Relaxed structures: TiP2S6

Sheets with different numbers of (0001) layers were taken from layered TiP2S6, stacked as in the bulk. Indices refer to the conventional cell of the ordered crystal (R3). Each sheet stands free in vacuum, and its atoms and in-plane lattice relaxed.

A sheet of TiP2S6 (R3), 1 layer, relaxed in HSE06+D3 (VASP):
9
Lattice="6.0152 0 0 -3.0076 5.2093 0 0 0 16.2414" pbc="T T F"
S 0.748 1.673 6.513
S -1.933 3.725 6.513
S 1.185 5.021 6.513
P 0 3.473 7.046
Ti 0 0 8.121
P 0 3.473 9.196
S -0.748 1.673 9.729
S 1.933 3.725 9.729
S -1.185 5.021 9.729

A sheet of TiP2S6 (R3), 1 layer, relaxed in rVV10 (our DFT code):
9
Lattice="6.0824 0 0 -3.0412 5.2675 0 0 0 16.2414" pbc="T T F"
S 0.783 1.687 6.488
S -1.972 3.746 6.488
S 1.189 5.102 6.488
P 0 3.512 7.026
Ti 0 0 8.121
P 0 3.512 9.216
S -0.783 1.687 9.754
S 1.972 3.746 9.754
S -1.189 5.102 9.754

A sheet of TiP2S6 (R3), 1 layer, relaxed in r2SCAN+D3(BJ) (our DFT code):
9
Lattice="6.0165 0 0 -3.0082 5.2104 0 0 0 16.2414" pbc="T T F"
S 0.783 1.678 6.515
S -1.947 3.693 6.515
S 1.164 5.05 6.515
P 0 3.474 7.042
Ti 0 0 8.121
P 0 3.474 9.2
S -0.783 1.678 9.727
S 1.947 3.693 9.727
S -1.164 5.05 9.727

A sheet of TiP2S6 (R3), 2 layers, relaxed in HSE06+D3 (VASP):
18
Lattice="6.0082 0 0 -3.0041 5.2032 0 0 0 22.6032" pbc="T T F"
S 0.75 1.67 6.385
S -1.933 3.718 6.385
S 1.183 5.018 6.385
P 0 3.469 6.917
Ti 0 0 7.995
P 0 3.469 9.066
S -0.762 1.673 9.593
S 1.936 3.707 9.593
S -1.174 5.026 9.593
S 4.073 0.245 13.009
S 1.18 1.554 13.009
S 3.76 3.405 13.009
P 0 0 13.537
Ti 3.004 1.734 14.612
P 0 0 15.687
S 1.933 0.248 16.219
S 4.827 1.55 16.219
S 2.252 3.405 16.219

A sheet of TiP2S6 (R3), 2 layers, relaxed in rVV10 (our DFT code):
18
Lattice="6.0738 0 0 -3.0369 5.2601 0 0 0 22.6032" pbc="T T F"
S 0.786 1.682 6.481
S -1.973 3.739 6.481
S 1.187 5.099 6.481
P 0 3.507 7.014
Ti 0 0 8.12
P 0 3.507 9.205
S -0.811 1.691 9.734
S 1.978 3.712 9.734
S -1.167 5.117 9.734
S 4.095 0.218 12.868
S 1.178 1.605 12.868
S 3.838 3.438 12.868
P 0 0 13.396
Ti 3.037 1.753 14.489
P 0 0 15.589
S 1.972 0.229 16.123
S 4.889 1.594 16.123
S 2.249 3.437 16.123

A sheet of TiP2S6 (R3), 2 layers, relaxed in r2SCAN+D3(BJ) (our DFT code):
18
Lattice="6.0053 0 0 -3.0027 5.2008 0 0 0 22.6032" pbc="T T F"
S 0.787 1.673 6.516
S -1.947 3.683 6.516
S 1.16 5.046 6.516
P 0 3.467 7.04
Ti 0 0 8.125
P 0 3.467 9.199
S -0.806 1.679 9.716
S 1.952 3.663 9.716
S -1.146 5.059 9.716
S 4.053 0.205 12.887
S 1.153 1.589 12.887
S 3.802 3.408 12.887
P 0 0 13.402
Ti 3.003 1.734 14.483
P 0 0 15.563
S 1.947 0.213 16.088
S 4.847 1.579 16.088
S 2.214 3.408 16.088
